Relaxed structures: Co3Pd2

The outermost plane of Pd on both faces of a (001) film of Co3Pd2 was replaced by Ni, Cu or Ag. The film has 10 atoms in its cell. They relaxed, at the in-plane lattice that an earlier step gave it.

A (001) film of Co3Pd2, about 8 Å thick ({210} on the underlying cubic axes), spin-polarized, relaxed in PBEsol (VASP):
10
Lattice="3.6553 0 0 -1.8277 4.0877 0 0 0 20.2789" pbc="T T F"
Pd 1.828 1.271 6.506
Co 1.828 3.734 7.414
Co 0 2.042 8.081
Co 1.828 0.317 8.801
Pd 1.828 2.799 9.699
Pd 0 1.16 10.58
Co 0 3.641 11.478
Co 1.828 1.917 12.198
Co 0 0.225 12.865
Pd 0 2.687 13.773

A (001) film of Co3Pd2, about 8 Å thick ({210} on the underlying cubic axes), with Ni for the outermost Pd, spin-polarized, relaxed in PBEsol (VASP):
10
Lattice="3.6553 0 0 -1.8277 4.0877 0 0 0 20.2675" pbc="T T F"
Ni 1.828 1.363 6.787
Co 1.828 3.775 7.397
Co 0 2.068 8.04
Co 1.828 0.312 8.82
Pd 1.828 2.8 9.688
Pd 0 1.159 10.579
Co 0 3.646 11.448
Co 1.828 1.891 12.228
Co 0 0.184 12.871
Ni 0 2.596 13.48

A (001) film of Co3Pd2, about 8 Å thick ({210} on the underlying cubic axes), with Cu for the outermost Pd, spin-polarized, relaxed in PBEsol (VASP):
10
Lattice="3.6553 0 0 -1.8277 4.0877 0 0 0 20.2675" pbc="T T F"
Cu 1.828 1.341 6.671
Co 1.828 3.793 7.438
Co 0 2.071 8.06
Co 1.828 0.327 8.814
Pd 1.828 2.794 9.694
Pd 0 1.164 10.573
Co 0 3.631 11.454
Co 1.828 1.888 12.208
Co 0 0.165 12.829
Cu 0 2.618 13.597

A (001) film of Co3Pd2, about 8 Å thick ({210} on the underlying cubic axes), with Ag for the outermost Pd, spin-polarized, relaxed in PBEsol (VASP):
10
Lattice="3.6553 0 0 -1.8277 4.0877 0 0 0 20.2675" pbc="T T F"
Ag 1.828 1.307 6.338
Co 1.828 3.773 7.452
Co 0 2.063 8.062
Co 1.828 0.346 8.783
Pd 1.828 2.793 9.701
Pd 0 1.166 10.566
Co 0 3.612 11.484
Co 1.828 1.895 12.205
Co 0 0.185 12.815
Ag 0 2.652 13.93
